Relaxed structures: HfZr3O8

In HfZr3O8, one Zr atom in 12 (site 2 of 2) was replaced by Y or Nb. All runs used one cell of 48 atoms, in which the atoms and the lattice relaxed.

Y substituting for Zr (site 2 of 2) in HfZr3O8 (P-4m2), 1 in 12, spin-polarized, relaxed in PBE (VASP):
{"group": "I-4m2", "cell": {"a": 7.263, "c": 21.071}, "sites": [["Hf", "2c", 0, 0.5, 0.25], ["Hf", "2d", 0, 0.5, 0.75], ["Hf", "4e", 0, 0, 0.2509], ["O", "8i", 0, 0.2298, 0.578], ["O", "8i", 0, 0.2464, 0.8236], ["O", "8i", 0, 0.2483, 0.0777], ["O", "8i", 0, 0.2488, 0.3262], ["O", "8i", 0, 0.2505, 0.2031], ["O", "8i", 0, 0.2521, 0.7016], ["O", "8i", 0, 0.2552, 0.4526], ["O", "8i", 0, 0.2676, 0.9457], ["Y", "2a", 0, 0, 0], ["Zr", "2b", 0, 0, 0.5], ["Zr", "4f", 0, 0.5, 0.5003], ["Zr", "16j", 0.248, 0.2503, 0.8744]]}

Nb substituting for Zr (site 2 of 2) in HfZr3O8 (P-4m2), 1 in 12, spin-polarized, relaxed in PBE (VASP):
{"group": "I-4m2", "cell": {"a": 7.224, "c": 21.036}, "sites": [["Hf", "2c", 0, 0.5, 0.25], ["Hf", "2d", 0, 0.5, 0.75], ["Hf", "4e", 0, 0, 0.2499], ["Nb", "2a", 0, 0, 0], ["O", "8i", 0, 0.2406, 0.9526], ["O", "8i", 0, 0.244, 0.4507], ["O", "8i", 0, 0.248, 0.3255], ["O", "8i", 0, 0.2482, 0.8262], ["O", "8i", 0, 0.2504, 0.7022], ["O", "8i", 0, 0.2505, 0.2019], ["O", "8i", 0, 0.2635, 0.5764], ["O", "8i", 0, 0.2639, 0.0767], ["Zr", "2b", 0, 0, 0.5], ["Zr", "4f", 0, 0.5, 0.0009], ["Zr", "16j", 0.2493, 0.2503, 0.1253]]}
